Computed properties of Nb3W2C2N3 (P1)

This crystal was derived from W5C2N3 (C2; itself made from WN by substitution) by replacing 60% of the W by Nb in an ordered pattern.

The geometry is from r2SCAN (VASP, 520 eV cutoff). Values from the machine-learned potential MACE-MPA-0 follow a separate relaxation.

Computing times, on virtual CPUs of a shared Intel Xeon server
Method | k-points | One run
r2SCAN (VASP) | 7×7×8 | not given
r2SCAN (GPAW) | 7×7×8 | 15 min on 8 CPUs
LAK (VASP) | 7×7×8 | not given
MACE-MPA-0 | n/a | under 1 s on 1 CPU
One run is the wall time to compute the 10-atom cell from scratch, at fixed geometry with those k-points, plus any analysis of its bands, orbitals and charges, which differs between methods.

The formation energy's elemental references include diamond-cubic C. The density of states is a broadened average over interpolated bands, and can be 20% or more from the value at the Fermi level itself.

data_Nb3W2C2N3
_symmetry_space_group_name_H-M 'P1'
_symmetry_Int_Tables_number 1
_cell_length_a 4.107
_cell_length_b 5.092
_cell_length_c 5.848
_cell_angle_alpha 115.77
_cell_angle_beta 101.6
_cell_angle_gamma 90
loop_
_atom_site_label
_atom_site_fract_x
_atom_site_fract_y
_atom_site_fract_z
C1 0.2918 0.3272 0.1918
C2 0.7061 0.1331 0.8021
N1 0.1018 0.9369 0.3998
N2 0.9052 0.5363 0.6075
N3 0.4955 0.7316 0.9979
W1 0.0003 0.9026 0.9991
Nb1 0.8001 0.4995 0.1989
Nb2 0.6005 0.0988 0.3996
Nb3 0.3985 0.7 0.6016
W2 0.2002 0.3007 0.8016

At 0 K, MACE-MPA-0 finds no imaginary vibration in a supercell of 80 atoms. Its r2SCAN energy of mixing from W5C2N3 and Nb5C2N3 in the C2 structure is −132 meV/atom.

Formation energy (eV/atom): r2SCAN gives −0.816, MACE-MPA-0 gives −0.502
Volume per atom (Å³): r2SCAN gives 10.74, MACE-MPA-0 gives 10.74
Bulk modulus (GPa): MACE-MPA-0 gives 353
Density of states within 0.4 eV of E_F (states/eV per atom): r2SCAN gives 0.14

It has no band gap in r2SCAN, and the states at the Fermi level are mainly Nb d and W d.